Tetragonal CaNi4GeP2 from first principles

CaNi4GeP2 was built from CaNi4AsP2 (P4/mmm) by replacing As by Ge.

r2SCAN: meta-GGA DFT (our DFT code), gave the structure
HSE06: hybrid DFT (our DFT code), relaxed for itself
PBEsol: plane-wave DFT (our DFT code), relaxed for itself

Computing times, on virtual CPUs of a shared AMD EPYC server
Method | k-points | One run
r2SCAN (our DFT code) | 10×10×5 | 43 s on 1 CPU
PBEsol (our DFT code) | 10×10×5 | 32 s on 1 CPU
MS-B86bl (VASP) | 10×10×5 | not given
r2SCAN+rVV10 (our DFT code) | 10×10×5 | 28 s on 1 CPU
HSE06 (our DFT code) | 8×8×4 | 40 s on 4 CPUs
PBEsol+DMFT (w2dynamics) | 12×12×6 | not given
One run is the wall time to compute the 8-atom cell from scratch, at fixed geometry with those k-points, plus any analysis of its bands, orbitals and charges, which differs between methods. DMFT's k-points and times are for primitive cells, which can have fewer atoms, and one run covers its bands and all the iterations of its loop.

The properties listed below are for a state with no moment on Ni. The formation energy's elemental references include orthorhombic P. The resistivity is only the part that phonons cause in a perfect, ordered crystal, by the Boltzmann equation with harmonic phonons and no thermal expansion. In tests, half of 74 compounds measured 1.1 to 2 times r2SCAN's value, or 1.2 to 2.1 times PBEsol's, in part from their defects. A quarter measured more, carbides often several times as much, and a few about a third less than was computed. The mean over directions is the inverse of the mean conductivity, and is near a polycrystal's value. HSE06 tends to make a metal's bands too wide and its moments too large, so a GGA is often nearer to measurement.

Formation energy (eV/atom): r2SCAN gives −0.644, HSE06 gives −0.620, PBEsol gives −0.677
Volume per atom (Å³): r2SCAN gives 13.75, HSE06 gives 13.68, PBEsol gives 13.53
Resistivity from phonons at 300 K (mean over directions), in μΩ cm: r2SCAN gives 21.1, PBEsol gives 18.9
Bulk modulus (GPa): HSE06 gives 144, PBEsol gives 145

It has no band gap in r2SCAN, and the states at the Fermi level are mainly Ni d. It has none in HSE06 either. Dynamical mean-field theory (PBEsol+DMFT in w2dynamics; U = 8.5 eV and J = 0.93 eV on Ni d; a static U of 2 eV on P p) describes the paramagnet at 600 K. Such results depend on U and J, and some true Mott insulators stay metals. The paramagnet is a Fermi liquid. It has a mass enhancement of 1.3 and no large unscreened d moment.

At 0 K, r2SCAN finds no imaginary vibration in a supercell of 144 atoms.

The crystal is tetragonal (P4/mmm). Its primitive cell in extended XYZ format, in Å:
8
Lattice="3.8864 0 0 0 3.8864 0 0 0 7.2803" pbc="T T T"
P 1.943 1.943 1.172
P 1.943 1.943 6.108
Ca 0 0 0
Ni 0 1.943 2.277
Ni 0 1.943 5.003
Ni 1.943 0 2.277
Ni 1.943 0 5.003
Ge 0 0 3.64